Relaxed structures: Sr2TiSnO6

One point defect at a time was put into Sr2TiSnO6: O vacancy (5-fold site); Sr vacancy. The perfect cell has 30 atoms. Its lattice was held, and the atoms relaxed.

Sr2TiSnO6 (C2/m), relaxed in PBE (VASP):
{"group": "C2/m", "cell": {"a": 9.824, "b": 5.68, "c": 5.712, "beta": 125.42}, "sites": [["O", "4i", 0.2435, 0.5, 0.3021], ["O", "8j", 0.0312, 0.2558, 0.7878], ["Sn", "2c", 0, 0, 0.5], ["Sr", "4i", 0.2496, 0, 0.2452], ["Ti", "2b", 0, 0.5, 0]]}

A neutral O vacancy (5-fold site) in Sr2TiSnO6 (C2/m), 30-atom cell, relaxed in PBE (VASP):
29
Lattice="-3.32 0 4.6475 6.5044 0 4.6676 -4.9122 8.5204 -0.0101" pbc="T T T"
O -1.062 1.487 0.92
O -1.059 4.224 1.007
O -3.547 5.709 1.399
Sn -1.679 5.702 2.312
Sn -1.29 0 2.485
O 0.162 5.685 3.214
Sr -0.037 3.003 3.528
Sr -4.95 5.517 3.518
Sr 4.985 0 3.584
O 2.499 1.33 3.59
O -2.413 7.191 3.58
O -2.377 1.482 3.653
O 2.54 4.237 3.679
O -2.372 4.283 3.669
Ti -3.314 2.8 4.665
Ti 1.599 5.72 4.675
Ti 1.76 0 4.808
O -4.363 7.153 5.545
O 0.549 1.368 5.555
O 0.531 7.034 5.578
O 0.533 4.296 5.665
Sr -1.596 0 5.81
Sr 3.265 2.835 5.837
Sr -1.648 5.686 5.827
O 3.04 0 6.064
O -1.955 2.812 6.056
Sn -0.087 2.819 6.97
O 1.754 2.835 7.872
O -0.784 7.038 8.31

A neutral Sr vacancy in Sr2TiSnO6 (C2/m), 30-atom cell, spin-polarized, relaxed in PBE (VASP):
29
Lattice="-3.32 0 4.6475 6.5044 0 4.6676 -4.9122 8.5204 -0.0101" pbc="T T T"
Sr 1.632 0 1.176
O -0.901 1.542 1.153
O -3.432 5.627 1.298
Sn -1.626 5.728 2.338
O 0.096 0 3.313
O 0.159 5.59 3.351
Sr -0.021 2.843 3.487
Sr -4.933 5.677 3.477
O 2.374 1.441 3.594
O -2.333 1.483 3.628
O -2.354 4.237 3.608
O 2.559 4.284 3.618
O -2.538 7.079 3.584
Ti -3.331 2.78 4.629
Ti 1.581 5.741 4.639
Ti 1.626 0 4.702
O 0.597 1.391 5.633
O -4.315 7.129 5.623
O 0.684 4.249 5.697
O -4.228 4.272 5.687
Sr 3.225 2.862 5.81
Sr -1.687 5.659 5.8
O 0.691 6.979 5.811
O 3.068 0 5.894
O -1.84 2.893 5.955
Sn 4.794 0 6.972
Sn -0.034 2.792 6.996
O 1.752 2.931 8.008
O -0.74 7.038 8.286
